Crystal record: Ca3PtVO6 (R-3c)

The starting structure is that of Ca3CoRhO6 (R-3c), with Co replaced by V, and Rh replaced by Pt.

VASP relaxed the atoms and the lattice in PBE+U, with PBE PAW potentials (O, Ca_pv, V_pv, Pt), a 520 eV cutoff, Gaussian smearing of 0.05 eV, U = 3.25 eV on V d and 4×4×4 k-points along the computed cell's own vectors. r2SCAN was run once at that geometry, with no U, from the same starting spins. The spins are collinear and spin–orbit coupling is left out, so no moment has an orbital part. An atom's moment is the part within a sphere round it, so the atoms' moments needn't add up to the cell's. In a test, such moments on V to Ni lay typically 0.2 to 0.4 μB from measured ordered moments. In a test, a search of spin orders like the one below ended with antiparallel spins for three in four known antiferromagnets, and with parallel ones for seven in eight ferromagnets.

Computing times, on virtual CPUs of a shared Intel Xeon server
Method | k-points | Work | Runs | Total CPU time
PBE+U (VASP) | 4×4×4 | 1 cell of 22 atoms, relaxed | 7 | 2.1 h
r2SCAN (VASP) | 4×4×4 | 1 cell of 22 atoms, fixed geometry | 1 | 40 min
A total includes any relaxation, mostly from another method's geometry, and further runs for band edges, spin states, other properties or references, whose cells and meshes can differ.

The PBE+U formation energy is against the pure elements, each relaxed by the same method but with no U on V. It includes the fitted corrections of Wang et al. (2021) that the Materials Project uses: −0.687 eV for each O and −1.700 eV for each V. In a test on known compounds, such values lay typically 0.05 eV per atom from measured enthalpies, and over 0.18 in one case of ten. It doesn't show whether the crystal is stable against other compounds.

Property | Method and value
Net spin moment of the 22-atom cell | PBE+U gives 0.00 μB, r2SCAN gives 0.00 μB
Formation energy | PBE+U gives −2.496 eV/atom
Volume | PBE+U gives 12.67 Å³ per atom

In PBE+U the state given has antiparallel spins that cancel, and a gap at the computed k-points. Its spins started with sizes of 3 μB on V. The crystal was first relaxed from a start with parallel spins, and one other pattern of signs was then tried at that geometry. That lay 10 meV per atom of V below the first state, so it was relaxed in its turn and is the one given. The first had parallel spins, with a net moment of 6.00 μB for this cell. So small a difference leaves the true order open. The relaxation kept the symmetry of the atoms and their starting spins. Any distortions of under 0.02 Å were then averaged out.

The crystal is trigonal (R-3c). Its 22-atom cell in fractional coordinates:
a, b, c = 6.533, 6.533, 6.533 Å; α, β, γ = 90.58°, 90.58°, 90.58°
O 0.5411 0.4225 0.2013
O 0.2013 0.5411 0.4225
O 0.4225 0.2013 0.5411
O 0.0411 0.7013 0.9225
O 0.9225 0.0411 0.7013
O 0.7013 0.9225 0.0411
O 0.4589 0.5775 0.7987
O 0.7987 0.4589 0.5775
O 0.5775 0.7987 0.4589
O 0.9589 0.2987 0.0775
O 0.0775 0.9589 0.2987
O 0.2987 0.0775 0.9589
Ca 0.6103 0.25 0.8897
Ca 0.8897 0.6103 0.25
Ca 0.25 0.8897 0.6103
Ca 0.1103 0.3897 0.75
Ca 0.75 0.1103 0.3897
Ca 0.3897 0.75 0.1103
V 0.25 0.25 0.25
V 0.75 0.75 0.75
Pt 0.5 0.5 0.5
Pt 0 0 0

Spin moments in μB, in the same order of atoms:
PBE+U: 0.00 0.00 0.00 0.00 0.00 0.00 0.00 0.00 0.00 0.00 0.00 0.00 −0.01 −0.01 −0.01 0.01 0.01 0.01 2.62 −2.62 0.00 0.00
r2SCAN: 0.00 0.00 0.00 0.00 0.00 0.00 0.00 0.00 0.00 0.00 0.00 0.00 −0.01 −0.01 −0.01 0.01 0.01 0.01 2.52 −2.52 0.00 0.00